Relaxed structures: MoPd6Zn

In MoPd6Zn, every Pd atom was replaced by Ni, Cu, Pt or Au. Each began in the structure of MoPd6Zn, and the atoms and the lattice relaxed within its symmetry.

MoPd6Zn (P4/mmm), relaxed in r2SCAN+rVV10:
{"group": "P4/mmm", "cell": {"a": 3.871, "c": 7.747}, "sites": [["Mo", "1a", 0, 0, 0], ["Pd", "1c", 0.5, 0.5, 0], ["Pd", "1d", 0.5, 0.5, 0.5], ["Pd", "4i", 0, 0.5, 0.246], ["Zn", "1b", 0, 0, 0.5]]}

MoNi6Zn (P4/mmm), relaxed in r2SCAN+rVV10:
{"group": "P4/mmm", "cell": {"a": 3.559, "c": 7.032}, "sites": [["Mo", "1a", 0, 0, 0], ["Ni", "1c", 0.5, 0.5, 0], ["Ni", "1d", 0.5, 0.5, 0.5], ["Ni", "4i", 0, 0.5, 0.2491], ["Zn", "1b", 0, 0, 0.5]]}

MoNi6Zn (P4/mmm), relaxed in HSE06:
{"group": "P4/mmm", "cell": {"a": 3.56, "c": 7.102}, "sites": [["Mo", "1a", 0, 0, 0], ["Ni", "1c", 0.5, 0.5, 0], ["Ni", "1d", 0.5, 0.5, 0.5], ["Ni", "4i", 0, 0.5, 0.2453], ["Zn", "1b", 0, 0, 0.5]]}

MoCu6Zn (P4/mmm), relaxed in PBEsol:
{"group": "P4/mmm", "cell": {"a": 3.73, "c": 7.009}, "sites": [["Cu", "1c", 0.5, 0.5, 0], ["Cu", "1d", 0.5, 0.5, 0.5], ["Cu", "4i", 0, 0.5, 0.2545], ["Mo", "1a", 0, 0, 0], ["Zn", "1b", 0, 0, 0.5]]}

MoCu6Zn (P4/mmm), relaxed in r2SCAN+rVV10:
{"group": "P4/mmm", "cell": {"a": 3.738, "c": 6.984}, "sites": [["Cu", "1c", 0.5, 0.5, 0], ["Cu", "1d", 0.5, 0.5, 0.5], ["Cu", "4i", 0, 0.5, 0.2553], ["Mo", "1a", 0, 0, 0], ["Zn", "1b", 0, 0, 0.5]]}

MoCu6Zn (P4/mmm), relaxed in HSE06:
{"group": "P4/mmm", "cell": {"a": 3.757, "c": 7.219}, "sites": [["Cu", "1c", 0.5, 0.5, 0], ["Cu", "1d", 0.5, 0.5, 0.5], ["Cu", "4i", 0, 0.5, 0.2517], ["Mo", "1a", 0, 0, 0], ["Zn", "1b", 0, 0, 0.5]]}

MoPt6Zn (P4/mmm), relaxed in r2SCAN+rVV10:
{"group": "P4/mmm", "cell": {"a": 3.909, "c": 7.777}, "sites": [["Mo", "1a", 0, 0, 0], ["Pt", "1c", 0.5, 0.5, 0], ["Pt", "1d", 0.5, 0.5, 0.5], ["Pt", "4i", 0, 0.5, 0.2464], ["Zn", "1b", 0, 0, 0.5]]}

MoPt6Zn (P4/mmm), relaxed in HSE06:
{"group": "P4/mmm", "cell": {"a": 3.907, "c": 7.806}, "sites": [["Mo", "1a", 0, 0, 0], ["Pt", "1c", 0.5, 0.5, 0], ["Pt", "1d", 0.5, 0.5, 0.5], ["Pt", "4i", 0, 0.5, 0.2443], ["Zn", "1b", 0, 0, 0.5]]}

MoAu6Zn (P4/mmm), spin-polarized, relaxed in PBEsol:
{"group": "P4/mmm", "cell": {"a": 4.106, "c": 7.901}, "sites": [["Au", "1c", 0.5, 0.5, 0], ["Au", "1d", 0.5, 0.5, 0.5], ["Au", "4i", 0, 0.5, 0.252], ["Mo", "1a", 0, 0, 0], ["Zn", "1b", 0, 0, 0.5]]}

MoAu6Zn (P4/mmm), spin-polarized, relaxed in r2SCAN+rVV10:
{"group": "P4/mmm", "cell": {"a": 4.14, "c": 7.924}, "sites": [["Au", "1c", 0.5, 0.5, 0], ["Au", "1d", 0.5, 0.5, 0.5], ["Au", "4i", 0, 0.5, 0.2555], ["Mo", "1a", 0, 0, 0], ["Zn", "1b", 0, 0, 0.5]]}

MoAu6Zn (P4/mmm), spin-polarized, relaxed in HSE06:
{"group": "P4/mmm", "cell": {"a": 4.191, "c": 7.918}, "sites": [["Au", "1c", 0.5, 0.5, 0], ["Au", "1d", 0.5, 0.5, 0.5], ["Au", "4i", 0, 0.5, 0.2559], ["Mo", "1a", 0, 0, 0], ["Zn", "1b", 0, 0, 0.5]]}

MoNi6Zn (P4/mmm), held on the lattice of MoPd6Zn, relaxed in r2SCAN:
{"group": "P4/mmm", "cell": {"a": 3.885, "c": 7.785}, "sites": [["Mo", "1a", 0, 0, 0], ["Ni", "1c", 0.5, 0.5, 0], ["Ni", "1d", 0.5, 0.5, 0.5], ["Ni", "4i", 0, 0.5, 0.225], ["Zn", "1b", 0, 0, 0.5]]}

MoNi6Zn (P4/mmm), held on the lattice of MoPd6Zn, relaxed in PBEsol:
{"group": "P4/mmm", "cell": {"a": 3.863, "c": 7.712}, "sites": [["Mo", "1a", 0, 0, 0], ["Ni", "1c", 0.5, 0.5, 0], ["Ni", "1d", 0.5, 0.5, 0.5], ["Ni", "4i", 0, 0.5, 0.2274], ["Zn", "1b", 0, 0, 0.5]]}

MoNi6Zn (P4/mmm), held on the lattice of MoPd6Zn, relaxed in r2SCAN+rVV10:
{"group": "P4/mmm", "cell": {"a": 3.87, "c": 7.748}, "sites": [["Mo", "1a", 0, 0, 0], ["Ni", "1c", 0.5, 0.5, 0], ["Ni", "1d", 0.5, 0.5, 0.5], ["Ni", "4i", 0, 0.5, 0.2269], ["Zn", "1b", 0, 0, 0.5]]}

MoNi6Zn (P4/mmm), held on the lattice of MoPd6Zn, relaxed in HSE06:
{"group": "P4/mmm", "cell": {"a": 3.878, "c": 7.799}, "sites": [["Mo", "1a", 0, 0, 0], ["Ni", "1c", 0.5, 0.5, 0], ["Ni", "1d", 0.5, 0.5, 0.5], ["Ni", "4i", 0, 0.5, 0.2189], ["Zn", "1b", 0, 0, 0.5]]}
